Crystal record: Ag5CdAl2 (Pmm2)

Ag5CdAl2 was modelled from Ag5CdSn2 (Pmm2; itself made from Ag3Sn by substitution) by replacing Sn by Al.

Method
PBEsol: plane-wave DFT, gave the structure
PET-OMAD-S: machine-learned potential, relaxed for itself
r2SCAN: meta-GGA DFT, relaxed for itself

Computing times, on virtual CPUs of a shared Intel Xeon (Granite Rapids) server
Method | k-points | One run
PBEsol | 8×6×7 | 2.6 min on 1 CPU
r2SCAN | 8×6×7 | 3.1 min on 1 CPU
PET-OMAD-S | n/a | under 1 s on 1 CPU
One run is the wall time to compute the 8-atom cell from scratch, at fixed geometry with those k-points, plus any analysis of its bands, orbitals and charges, which differs between methods.

The density of states is a broadened average over interpolated bands, and can be 20% or more from the value at the Fermi level itself.

Properties
Property | PBEsol | PET-OMAD-S | r2SCAN
Formation energy (eV/atom) | −0.086 | −0.085 | −0.029
Volume per atom (Å³) | 16.65 | 16.58 | 17.09
Bulk modulus (GPa) | n/a | 103 | n/a
Density of states at E_F (states/eV per atom) | 0.26 | n/a | 0.25

It has no band gap in PBEsol.

Stability
At 0 K, PET-OMAD-S finds no imaginary vibration in a supercell of 64 atoms.

Structure
{"space_group": "Pmm2 (No. 25)", "abc_angstrom": [4.616, 5.825, 4.953], "angles": [90, 90, 90], "sites": [["Ag", "1b", 0, 0.5, 0.6584], ["Ag", "2g", 0, 0.254, 0.17], ["Ag", "2h", 0.5, 0.2513, 0.8257], ["Cd", "1c", 0.5, 0, 0.3307], ["Al", "1a", 0, 0, 0.6957], ["Al", "1d", 0.5, 0.5, 0.3238]]}